Relaxed structures: Pb4SSe3

Films of Pb4SSe3 with (110) faces were cut to different thicknesses. Each has the bulk's composition, and bare surfaces. Indices refer to the conventional cell of the ordered crystal (P4/mmm). On the cubic axes of the simpler crystal in which S and Se aren't told apart, (110) is of the type {100}. The in-plane lattice was held at the bulk's, and all atoms relaxed.

The (110) surface of Pb4SSe3 (P4/mmm), 6.0 Å film, relaxed in PBEsol (VASP):
16
Lattice="12.1394 0 0 0 6.051 0 0 0 16.025" pbc="T T F"
Pb 0 0 6.645
Se 3.039 0 6.645
Pb 6.07 0 6.64
Se 9.1 0 6.645
Se 0 3.026 6.597
Pb 3.093 3.026 6.6
Pb 9.046 3.026 6.6
S 6.07 3.026 6.736
S 6.07 0 9.289
Se 0 0 9.428
Pb 3.093 0 9.425
Pb 9.046 0 9.425
Pb 0 3.026 9.38
Se 3.039 3.026 9.379
Pb 6.07 3.026 9.385
Se 9.1 3.026 9.379

The (110) surface of Pb4SSe3 (P4/mmm), 9.1 Å film, relaxed in PBEsol (VASP):
24
Lattice="12.1394 0 0 0 6.051 0 0 0 19.0499" pbc="T T F"
Se 3.048 0 6.541
Se 9.091 0 6.541
Se 0 3.026 6.544
Pb 0 0 6.598
Pb 3.109 3.026 6.596
Pb 9.03 3.026 6.596
Pb 6.07 0 6.711
S 6.07 3.026 6.658
Se 0 0 9.525
Pb 3.065 0 9.525
S 6.07 0 9.525
Pb 9.074 0 9.525
Pb 0 3.026 9.525
Se 3.04 3.026 9.525
Pb 6.07 3.026 9.525
Se 9.099 3.026 9.525
Pb 6.07 0 12.339
S 6.07 3.026 12.392
Pb 0 0 12.452
Se 3.048 0 12.509
Se 9.091 0 12.509
Se 0 3.026 12.506
Pb 3.109 3.026 12.454
Pb 9.03 3.026 12.454

The (110) surface of Pb4SSe3 (P4/mmm), 12.1 Å film, relaxed in PBEsol (VASP):
32
Lattice="12.1394 0 0 0 6.051 0 0 0 22.0749" pbc="T T F"
Se 3.039 0 6.546
Se 9.1 0 6.546
Se 0 3.026 6.525
Pb 0 0 6.599
Pb 3.094 3.026 6.582
Pb 9.045 3.026 6.582
Pb 6.07 0 6.669
S 6.07 3.026 6.721
Se 0 0 9.438
Pb 3.085 0 9.411
S 6.07 0 9.371
Pb 9.055 0 9.411
Pb 0 3.026 9.391
Se 3.037 3.026 9.419
Pb 6.07 3.026 9.439
Se 9.103 3.026 9.419
Pb 6.07 0 12.636
Se 0 3.026 12.637
Pb 0 0 12.683
Se 3.037 0 12.656
Se 9.103 0 12.656
Pb 3.085 3.026 12.663
S 6.07 3.026 12.704
Pb 9.055 3.026 12.663
S 6.07 0 15.353
Pb 6.07 3.026 15.406
Pb 3.094 0 15.492
Pb 9.045 0 15.492
Pb 0 3.026 15.476
Se 3.039 3.026 15.528
Se 9.1 3.026 15.528
Se 0 0 15.55

The (110) surface of Pb4SSe3 (P4/mmm), 15.1 Å film, relaxed in PBEsol (VASP):
40
Lattice="12.1394 0 0 0 6.051 0 0 0 25.0998" pbc="T T F"
Se 3.049 0 6.544
Se 9.091 0 6.544
Se 0 3.026 6.533
Pb 0 0 6.597
Pb 3.109 3.026 6.597
Pb 9.03 3.026 6.597
S 6.07 3.026 6.732
Pb 6.07 0 6.756
Pb 0 3.026 9.444
Se 0 0 9.473
Pb 3.075 0 9.461
S 6.07 0 9.52
Pb 9.065 0 9.461
Se 3.039 3.026 9.472
Pb 6.07 3.026 9.522
Se 9.101 3.026 9.472
Pb 0 0 12.55
Se 3.045 0 12.55
Pb 6.07 0 12.55
Se 9.095 0 12.55
Se 0 3.026 12.55
Pb 3.094 3.026 12.55
S 6.07 3.026 12.55
Pb 9.045 3.026 12.55
Se 0 0 15.627
Pb 3.075 0 15.639
S 6.07 0 15.58
Pb 9.065 0 15.639
Se 3.039 3.026 15.627
Pb 6.07 3.026 15.578
Se 9.101 3.026 15.627
Pb 0 3.026 15.655
Pb 6.07 0 18.344
S 6.07 3.026 18.367
Pb 0 0 18.503
Pb 3.109 3.026 18.503
Pb 9.03 3.026 18.503
Se 3.049 0 18.556
Se 9.091 0 18.556
Se 0 3.026 18.566
